Computed properties of LiAlS2 (Pmmm)

The starting structure is that of PtS (P4_2/mmc), with Pt replaced by equal parts of Li and Al in one ordered arrangement.

We optimised the atoms and lattice with plane-wave PBEsol in VASP, keeping the symmetry. We then ran the hybrid HSE06@PBE (GPAW) and SCAN (GPAW) on the result. For comparison we relaxed it with the machine-learned potential PET-OMAD-S.

Computing times, on virtual CPUs of a shared server
Method | k-points | One run
PBEsol (VASP) | 10×11×6 | not given
SCAN (GPAW) | 10×11×6 | 3.4 min on 2 CPUs
HSE06@PBE (GPAW) | 5×6×3 | 45 s on 2 CPUs
PET-OMAD-S | n/a | under 1 s on 1 CPU
One run is the wall time to compute the 4-atom cell from scratch, at fixed geometry with those k-points, plus any analysis of its bands, orbitals and charges, which differs between methods.

A machine-learned potential finds that this structure, once disturbed, distorts and gains at least 298 meV per atom. The HSE06@PBE k-mesh misses a band edge, which was reached by a step of 0.24 eV along the PBEsol bands. The formation energy's elemental references include the S8 molecule.

The crystal is orthorhombic (Pmmm). Its primitive cell in fractional coordinates:
a, b, c = 3.813, 3.333, 6.611 Å; α, β, γ = 90°, 90°, 90°
Li 0.5 0 0.5
Al 0 0.5 0
S 0 0 0.7601
S 0 0 0.2399

Li has 4 S at 2.57 Å; Al has 4 S at 2.30 Å.

At 0 K, PBEsol finds it unstable, with imaginary vibration at the zone centre (down to 50i cm⁻¹).

Property | Method and value
Band gap (eV) | PBEsol gives 0.54, HSE06@PBE gives 1.53, SCAN gives 0.95
Formation energy (eV/atom) | PBEsol gives −0.887, PET-OMAD-S gives −0.890
Volume per atom (Å³) | PBEsol gives 21.00, PET-OMAD-S gives 20.79
Highest TO phonon at Γ (cm⁻¹) | PBEsol gives 512, PET-OMAD-S gives 506

In PBEsol the gap is direct; the valence edge is mainly S p; the conduction edge is mainly Al p.